Relaxed structures: Fe5Co7Pt2

One point defect at a time was put into Fe5Co7Pt2: Pt-on-Fe antisite (next to 8 Co); Pt vacancy. The perfect cell has 28 atoms. Its lattice was held, and the atoms relaxed.

Fe5Co7Pt2 (C2/m), spin-polarized, relaxed in r2SCAN:
{"group": "C2/m", "cell": {"a": 12.231, "b": 4.071, "c": 8.663, "beta": 128.67}, "sites": [["Co", "2c", 0, 0, 0.5], ["Co", "4i", 0.0752, 0.5, 0.7982], ["Co", "4i", 0.1373, 0, 0.0621], ["Co", "4i", 0.2026, 0.5, 0.3372], ["Fe", "2b", 0, 0.5, 0], ["Fe", "4i", 0.0728, 0, 0.286], ["Fe", "4i", 0.2143, 0, 0.8574], ["Pt", "4i", 0.1449, 0.5, 0.5724]]}

Fe5Co7Pt2 (started in C2/m), spin-polarized, relaxed in PBEsol (doubtful: it relaxed to a cell whose proportions differ from the given one's by over 8%):
{"group": "P-1", "cell": {"a": 4.028, "b": 6.366, "c": 6.999, "alpha": 90.33, "beta": 106.72, "gamma": 108.44}, "sites": [["Co", "1h", 0.5, 0.5, 0.5], ["Co", "2i", 0.0756, 0.21, 0.9411], ["Co", "2i", 0.2259, 0.6504, 0.8011], ["Co", "2i", 0.3691, 0.0656, 0.6723], ["Fe", "1d", 0.5, 0, 0], ["Fe", "2i", 0.2179, 0.1399, 0.296], ["Fe", "2i", 0.3583, 0.5703, 0.1464], ["Pt", "2i", 0.0734, 0.7198, 0.427]]}

A neutral Pt-on-Fe antisite (next to 8 Co) in Fe5Co7Pt2 (C2/m), 28-atom cell, spin-polarized, relaxed in r2SCAN:
28
Lattice="6.1155 -2.0356 0.0107 0.691 2.0356 6.7651 0 -8.1422 0" pbc="T T T"
Fe 0 -6.107 0
Pt 0 -2.036 0
Co 1.378 -8.077 0.409
Co 1.39 -4.136 0.433
Fe 2.724 -6.118 0.983
Fe 2.696 -2.026 0.97
Co 4.102 -8.151 1.362
Co 4.017 -4.073 1.391
Fe 5.46 -6.107 1.936
Fe 5.446 -2.046 1.91
Co 0.656 -6.12 2.275
Co 0.675 -2.034 2.418
Pt 2.012 -4.085 2.931
Pt 2.059 0.006 2.89
Co 3.403 -6.107 3.388
Co 3.403 -2.036 3.388
Pt 4.795 -8.128 3.845
Pt 4.747 -4.077 3.886
Co 6.131 -2.037 4.357
Co 6.15 -6.093 4.5
Fe 1.346 -6.106 4.84
Fe 1.361 -2.025 4.866
Co 2.704 -4.062 5.414
Co 2.79 0.002 5.385
Fe 4.082 -6.095 5.793
Fe 4.11 -2.045 5.805
Co 5.416 0.065 6.343
Co 5.428 -4.137 6.367

A neutral Pt-on-Fe antisite (next to 8 Co) in Fe5Co7Pt2 (C2/m), 28-atom cell, spin-polarized, relaxed in PBEsol (doubtful: it relaxed to a cell whose proportions differ from the given one's by over 8%):
28
Lattice="6.0394 -2.0139 0.0198 0.6926 2.0139 6.6666 0 -8.0555 0" pbc="T T T"
Fe 0 -6.042 0
Pt 0 -2.014 0
Co 1.346 -7.972 0.376
Co 1.394 -4.106 0.424
Fe 2.721 -6.063 1.002
Fe 2.622 -1.998 0.986
Co 4.088 -8.078 1.304
Co 3.956 -4.01 1.381
Fe 5.374 -2.043 1.896
Fe 5.417 -6.025 1.967
Co 0.645 -6.07 2.183
Co 0.639 -1.979 2.432
Pt 2.077 0.015 2.813
Pt 1.961 -4.046 2.907
Co 3.366 -6.042 3.343
Co 3.366 -2.014 3.343
Pt 4.771 -8.038 3.78
Pt 4.655 -4.043 3.873
Co 6.093 -2.049 4.255
Co 6.087 -6.013 4.503
Fe 1.315 -6.058 4.719
Fe 1.358 -1.985 4.79
Co 2.776 -0.018 5.306
Co 2.644 -4.006 5.382
Fe 4.011 -6.02 5.684
Fe 4.11 -2.03 5.701
Co 5.386 -4.111 6.31
Co 5.338 0.079 6.262

A neutral Pt vacancy in Fe5Co7Pt2 (C2/m), 28-atom cell, spin-polarized, relaxed in r2SCAN (doubtful: the result may have an error that comes from the set-up or the analysis):
27
Lattice="6.1155 -2.0356 0.0107 0.691 2.0356 6.7651 0 -8.1422 0" pbc="T T T"
Co 1.337 -8.137 0.433
Co 1.343 -4.064 0.431
Fe 2.728 -2.024 0.966
Fe 2.691 -6.106 1.057
Co 4.097 -8.127 1.439
Co 4.102 -4.072 1.36
Fe 5.46 -6.106 1.903
Fe 5.425 -2.037 1.897
Co 0.653 -2.068 2.292
Co 0.561 -6.089 2.375
Pt 2.095 -4.121 2.939
Pt 1.986 0.009 2.901
Co 3.451 -1.951 3.403
Co 3.605 -6.324 3.457
Pt 4.723 -4.076 3.864
Co 6.119 -6.152 4.425
Co 6.082 -1.955 4.414
Fe 1.384 -6.105 4.813
Fe 1.335 -2.011 4.812
Co 2.699 -4.059 5.432
Co 2.752 0.018 5.362
Fe 4.076 -2.01 5.798
Fe 4.102 -6.105 5.869
Co 5.445 -4.06 6.333
Co 5.452 0.011 6.288
Fe 0.702 0.016 6.707
Fe 6.78 -6.11 6.775

A neutral Pt vacancy in Fe5Co7Pt2 (C2/m), 28-atom cell, spin-polarized, relaxed in PBEsol (doubtful: it relaxed to a cell whose proportions differ from the given one's by over 8%):
27
Lattice="6.0394 -2.0139 0.0198 0.6926 2.0139 6.6666 0 -8.0555 0" pbc="T T T"
Fe 6.014 -8.046 0.064
Co 1.32 -8.065 0.387
Co 1.316 -4.003 0.421
Fe 2.733 -1.993 0.948
Fe 2.626 -6.039 1.126
Co 4.07 -3.998 1.282
Co 4.039 -8.046 1.434
Fe 5.381 -5.97 1.91
Fe 5.372 -2.045 1.883
Co 0.697 -2.064 2.203
Co 0.331 -5.985 2.471
Pt 1.902 0.077 2.842
Pt 2.112 -4.151 2.904
Co 3.422 -1.882 3.353
Co 3.7 -6.439 3.468
Pt 4.677 -4.071 3.793
Co 6.076 -6.121 4.416
Co 5.943 -1.889 4.355
Fe 1.435 -6.054 4.681
Fe 1.295 -1.974 4.686
Co 2.788 -0.008 5.268
Co 2.652 -3.985 5.406
Fe 4.014 -2.014 5.705
Fe 4.062 -5.992 5.781
Co 5.413 0.022 6.164
Co 5.387 -4.009 6.276
Fe 0.725 0.023 6.551
